Relaxed structures: TaFe2Al

In TaFe2Al, one Fe atom in 16 was replaced by Mn, Co or Au. All runs used one cell of 32 atoms, in which the atoms and the lattice relaxed.

Mn substituting for Fe in TaFe2Al (Fm-3m), 1 in 16, spin-polarized, relaxed in PBEsol (VASP):
{"group": "F-43m", "cell": {"a": 11.698}, "sites": [["Al", "16e", 0.125, 0.125, 0.125], ["Al", "16e", 0.125, 0.125, 0.625], ["Fe", "4b", 0, 0, 0.5], ["Fe", "4c", 0.25, 0.25, 0.25], ["Fe", "4d", 0.25, 0.25, 0.75], ["Fe", "24f", 0, 0, 0.2505], ["Fe", "24g", 0.0002, 0.25, 0.25], ["Mn", "4a", 0, 0, 0], ["Ta", "16e", 0.1247, 0.1247, 0.8753], ["Ta", "16e", 0.125, 0.125, 0.375]]}

Co substituting for Fe in TaFe2Al (Fm-3m), 1 in 16, spin-polarized, relaxed in PBEsol (VASP):
{"group": "F-43m", "cell": {"a": 11.697}, "sites": [["Al", "16e", 0.1247, 0.1247, 0.6247], ["Al", "16e", 0.1252, 0.1252, 0.1252], ["Co", "4a", 0, 0, 0], ["Fe", "4b", 0, 0, 0.5], ["Fe", "4c", 0.25, 0.25, 0.25], ["Fe", "4d", 0.25, 0.25, 0.75], ["Fe", "24f", 0, 0, 0.2496], ["Fe", "24g", 0.0002, 0.25, 0.75], ["Ta", "16e", 0.1249, 0.1249, 0.3751], ["Ta", "16e", 0.1255, 0.1255, 0.8745]]}

Au substituting for Fe in TaFe2Al (Fm-3m), 1 in 16, spin-polarized, relaxed in PBEsol (VASP):
{"group": "F-43m", "cell": {"a": 11.785}, "sites": [["Al", "16e", 0.1231, 0.1231, 0.6231], ["Al", "16e", 0.1284, 0.1284, 0.1284], ["Au", "4a", 0, 0, 0], ["Fe", "4b", 0, 0, 0.5], ["Fe", "4c", 0.25, 0.25, 0.25], ["Fe", "4d", 0.25, 0.25, 0.75], ["Fe", "24f", 0, 0, 0.2505], ["Fe", "24g", 0.0006, 0.25, 0.75], ["Ta", "16e", 0.1243, 0.1243, 0.3757], ["Ta", "16e", 0.1299, 0.1299, 0.8701]]}
